Relaxed structures: Ta2NbN3

One point defect at a time was put into Ta2NbN3: Nb vacancy; Nb-on-Ta antisite (3-fold site). The perfect cell has 36 atoms. Its lattice was held, and the atoms relaxed.

A neutral Nb vacancy in Ta2NbN3 (P-6), 36-atom cell, relaxed in PBE (VASP):
{"group": "R3", "cell": {"a": 9.067, "c": 17.533}, "sites": [["N", "9b", 0.1959, 0.7396, 0.8355], ["N", "9b", 0.197, 0.7404, 0.6647], ["N", "9b", 0.2012, 0.7413, 0], ["N", "9b", 0.2025, 0.7418, 0.1651], ["N", "9b", 0.2039, 0.742, 0.5008], ["N", "9b", 0.2041, 0.1289, 0.6672], ["Nb", "3a", 0, 0, 0.2447], ["Nb", "3a", 0, 0, 0.4148], ["Nb", "3a", 0, 0, 0.5828], ["Nb", "3a", 0, 0, 0.7518], ["Nb", "3a", 0, 0, 0.9221], ["Ta", "9b", 0.0004, 0.6694, 0.5833], ["Ta", "9b", 0.0036, 0.3349, 0.6658], ["Ta", "9b", 0.0039, 0.3344, 0.8342], ["Ta", "9b", 0.0078, 0.6717, 0.7501]]}

A neutral Nb-on-Ta antisite (3-fold site) in Ta2NbN3 (P-6), 36-atom cell, relaxed in PBE (VASP):
{"group": "R3", "cell": {"a": 9.067, "c": 17.533}, "sites": [["N", "9b", 0.2013, 0.4053, 0.6667], ["N", "9b", 0.2015, 0.406, 0], ["N", "9b", 0.2016, 0.4061, 0.3333], ["N", "9b", 0.2016, 0.4061, 0.1666], ["N", "9b", 0.2017, 0.4062, 0.8334], ["N", "9b", 0.2018, 0.4063, 0.4999], ["Nb", "3a", 0, 0, 0], ["Nb", "9b", 0.0001, 0.6667, 0.7499], ["Nb", "9b", 0.0001, 0.6668, 0.5835], ["Ta", "3a", 0, 0, 0.1669], ["Ta", "3a", 0, 0, 0.3333], ["Ta", "3a", 0, 0, 0.4999], ["Ta", "3a", 0, 0, 0.6667], ["Ta", "3a", 0, 0, 0.8331], ["Ta", "9b", 0, 0.3335, 0.2501], ["Ta", "9b", 0.0001, 0.3333, 0.7499]]}
